Relaxed structures: YCu6Ge2

One point defect at a time was put into YCu6Ge2: Cu vacancy (6-fold site); Cu-on-Ge antisite; Y vacancy. The perfect cell has 36 atoms. Its lattice was held, and the atoms relaxed.

A neutral Cu vacancy (6-fold site) in YCu6Ge2 (P4/mmm), 36-atom cell, relaxed in r2SCAN:
{"group": "Imm2", "cell": {"a": 8.054, "b": 8.054, "c": 16.014}, "sites": [["Cu", "2a", 0, 0, 0.0953], ["Cu", "2a", 0, 0, 0.5947], ["Cu", "2a", 0, 0, 0.9065], ["Cu", "2b", 0, 0.5, 0.085], ["Cu", "2b", 0, 0.5, 0.4083], ["Cu", "2b", 0, 0.5, 0.5886], ["Cu", "2b", 0, 0.5, 0.9124], ["Cu", "4c", 0.2363, 0, 0.4953], ["Cu", "4c", 0.2471, 0, 0.0014], ["Cu", "4d", 0, 0.2404, 0.497], ["Cu", "4d", 0, 0.2442, 0.0004], ["Cu", "8e", 0.2475, 0.2426, 0.9086], ["Cu", "8e", 0.2497, 0.246, 0.5904], ["Ge", "4d", 0, 0.2305, 0.3331], ["Ge", "4d", 0, 0.2511, 0.6725], ["Ge", "4d", 0, 0.2529, 0.8271], ["Ge", "4d", 0, 0.255, 0.1745], ["Y", "4c", 0.2471, 0.5, 0.2514], ["Y", "4c", 0.249, 0, 0.2498]]}

A neutral Cu vacancy (6-fold site) in YCu6Ge2 (P4/mmm), 36-atom cell, relaxed in PBEsol:
{"group": "Imm2", "cell": {"a": 7.976, "b": 7.976, "c": 16.03}, "sites": [["Cu", "2a", 0, 0, 0.0971], ["Cu", "2a", 0, 0, 0.5948], ["Cu", "2a", 0, 0, 0.9054], ["Cu", "2b", 0, 0.5, 0.0848], ["Cu", "2b", 0, 0.5, 0.4068], ["Cu", "2b", 0, 0.5, 0.5893], ["Cu", "2b", 0, 0.5, 0.9123], ["Cu", "4c", 0.2342, 0, 0.4938], ["Cu", "4c", 0.2467, 0, 0.0021], ["Cu", "4d", 0, 0.2412, 0.497], ["Cu", "4d", 0, 0.243, 0.0005], ["Cu", "8e", 0.2469, 0.2405, 0.9079], ["Cu", "8e", 0.2497, 0.2557, 0.091], ["Ge", "4d", 0, 0.2239, 0.3342], ["Ge", "4d", 0, 0.2508, 0.6728], ["Ge", "4d", 0, 0.2536, 0.8261], ["Ge", "4d", 0, 0.2559, 0.1761], ["Y", "4c", 0.2471, 0.5, 0.2513], ["Y", "4c", 0.2496, 0.5, 0.7489]]}

A neutral Cu-on-Ge antisite in YCu6Ge2 (P4/mmm), 36-atom cell, relaxed in r2SCAN:
{"group": "I4mm", "cell": {"a": 8.054, "c": 16.014}, "sites": [["Cu", "2a", 0, 0, 0.3248], ["Cu", "2a", 0, 0, 0.4942], ["Cu", "2a", 0, 0, 0.9996], ["Cu", "4b", 0, 0.5, 0.0021], ["Cu", "8c", 0.2498, 0.2498, 0.4997], ["Cu", "8d", 0, 0.2463, 0.5908], ["Cu", "8d", 0, 0.2463, 0.0915], ["Cu", "8d", 0, 0.2499, 0.4087], ["Cu", "8d", 0, 0.2519, 0.9094], ["Ge", "2a", 0, 0, 0.179], ["Ge", "2a", 0, 0, 0.6747], ["Ge", "2a", 0, 0, 0.8294], ["Ge", "4b", 0, 0.5, 0.1711], ["Ge", "4b", 0, 0.5, 0.3262], ["Y", "8c", 0.2492, 0.2492, 0.2498]]}

A neutral Cu-on-Ge antisite in YCu6Ge2 (P4/mmm), 36-atom cell, relaxed in PBEsol:
{"group": "I4mm", "cell": {"a": 7.976, "c": 16.03}, "sites": [["Cu", "2a", 0, 0, 0.3241], ["Cu", "2a", 0, 0, 0.4945], ["Cu", "2a", 0, 0, 0.9993], ["Cu", "4b", 0, 0.5, 0.0021], ["Cu", "8c", 0.25, 0.25, 0.4998], ["Cu", "8d", 0, 0.246, 0.0924], ["Cu", "8d", 0, 0.2463, 0.5915], ["Cu", "8d", 0, 0.2501, 0.408], ["Cu", "8d", 0, 0.2521, 0.9086], ["Ge", "2a", 0, 0, 0.1798], ["Ge", "2a", 0, 0, 0.6755], ["Ge", "2a", 0, 0, 0.8287], ["Ge", "4b", 0, 0.5, 0.1716], ["Ge", "4b", 0, 0.5, 0.3253], ["Y", "8c", 0.2496, 0.2496, 0.2497]]}

A neutral Y vacancy in YCu6Ge2 (P4/mmm), 36-atom cell, relaxed in r2SCAN:
{"group": "I4/mmm", "cell": {"a": 8.054, "c": 16.014}, "sites": [["Cu", "4d", 0, 0.5, 0.25], ["Cu", "4e", 0, 0, 0.2525], ["Cu", "8f", 0.25, 0.25, 0.25], ["Cu", "16n", 0, 0.2484, 0.1601], ["Cu", "16n", 0, 0.2491, 0.3427], ["Ge", "16m", 0.2465, 0.2465, 0.0769], ["Y", "2b", 0, 0, 0.5], ["Y", "4c", 0, 0.5, 0]]}

A neutral Y vacancy in YCu6Ge2 (P4/mmm), 36-atom cell, relaxed in PBEsol:
{"group": "I4/mmm", "cell": {"a": 7.976, "c": 16.03}, "sites": [["Cu", "4d", 0, 0.5, 0.25], ["Cu", "4e", 0, 0, 0.253], ["Cu", "8f", 0.25, 0.25, 0.25], ["Cu", "16n", 0, 0.2484, 0.1598], ["Cu", "16n", 0, 0.2498, 0.3437], ["Ge", "16m", 0.2457, 0.2457, 0.0763], ["Y", "2b", 0, 0, 0.5], ["Y", "4c", 0, 0.5, 0]]}
